Magnetic moments of Rb4Ni3ZnF12 (Im-3m)

The starting structure is that of K4MgCu3F12 (Im-3m), with Cu replaced by Ni, K replaced by Rb, and Mg replaced by Zn.

VASP relaxed the atoms and the lattice in PBE+U, with PBE PAW potentials (F, Ni_pv, Zn, Rb_sv), a 520 eV cutoff, Gaussian smearing of 0.05 eV, U = 6.2 eV on Ni d and 4×4×4 k-points along the computed cell's own vectors. r2SCAN was run once at that geometry, with no U, from the same starting spins. The spins are collinear and spin–orbit coupling is left out, so no moment has an orbital part. An atom's moment is the part within a sphere round it, so the atoms' moments needn't add up to the cell's. In a test, such moments on V to Ni lay typically 0.2 to 0.4 μB from measured ordered moments. In a test, a search of spin orders like the one below ended with antiparallel spins for three in four known antiferromagnets, and with parallel ones for seven in eight ferromagnets.

Computing times, on virtual CPUs of a shared server
Method | k-points | Work | Runs | Total CPU time
PBE+U (VASP) | 4×4×4 | 1 cell of 20 atoms, relaxed | 5 | 1.8 h
r2SCAN (VASP) | 4×4×4 | 1 cell of 20 atoms, fixed geometry | 1 | 77 min
A total includes any relaxation, mostly from another method's geometry, and further runs for band edges, spin states, other properties or references, whose cells and meshes can differ.

The PBE+U formation energy is against the pure elements, each relaxed by the same method but with no U on Ni. It includes the fitted corrections of Wang et al. (2021) that the Materials Project uses: −0.462 eV for each F and −2.541 eV for each Ni. In a test on known compounds, such values lay typically 0.05 eV per atom from measured enthalpies, and over 0.18 in one case of ten. It doesn't show whether the crystal is stable against other compounds.

The crystal is cubic (Im-3m). Its 20-atom cell in extended XYZ format, in Å:
20
Lattice="-4.145 4.145 4.145 4.145 -4.145 4.145 4.145 4.145 -4.145" pbc="T T T"
F 4.145 2.072 0
F 0 0 2.09
F 6.2 0 0
F 2.09 0 0
F 0 2.09 0
F 0 0 6.2
F 0 6.2 0
F 0 2.072 4.145
F 2.072 0 4.145
F 2.072 4.145 0
F 0 4.145 2.072
F 4.145 0 2.072
Ni 0 0 4.145
Ni 4.145 0 0
Ni 0 4.145 0
Zn 0 0 0
Rb 2.072 2.072 2.072
Rb 2.072 -2.072 2.072
Rb -2.072 2.072 2.072
Rb 2.072 2.072 -2.072

Spin moments in μB, in the same order of atoms:
PBE+U: 0.04 0.02 0.02 0.02 −0.02 0.02 −0.02 0.04 0.00 0.00 0.00 0.00 1.84 1.84 −1.83 0.01 0.00 0.00 0.00 0.00
r2SCAN: 0.06 0.03 0.03 0.03 −0.02 0.03 −0.02 0.06 0.00 0.00 0.00 0.00 1.76 1.76 −1.74 0.01 0.00 0.00 0.00 0.00

Property | Method and value
Net spin moment of the 20-atom cell | PBE+U gives 2.00 μB, r2SCAN gives 2.00 μB
Formation energy | PBE+U gives −2.678 eV/atom
Volume | PBE+U gives 14.24 Å³ per atom

In PBE+U the state given has antiparallel spins that don't cancel, and a gap at the computed k-points. Its spins started with sizes of 3 μB on Ni. The crystal was first relaxed from a start with parallel spins, and one other pattern of signs was then tried at that geometry. That lay 19 meV per atom of Ni below the first state, so it was relaxed in its turn and is the one given. The first had parallel spins, with a net moment of 6.00 μB for this cell. An order that wasn't tried may lie lower. The relaxation kept the symmetry of the atoms and their starting spins. Any distortions of under 0.02 Å were then averaged out.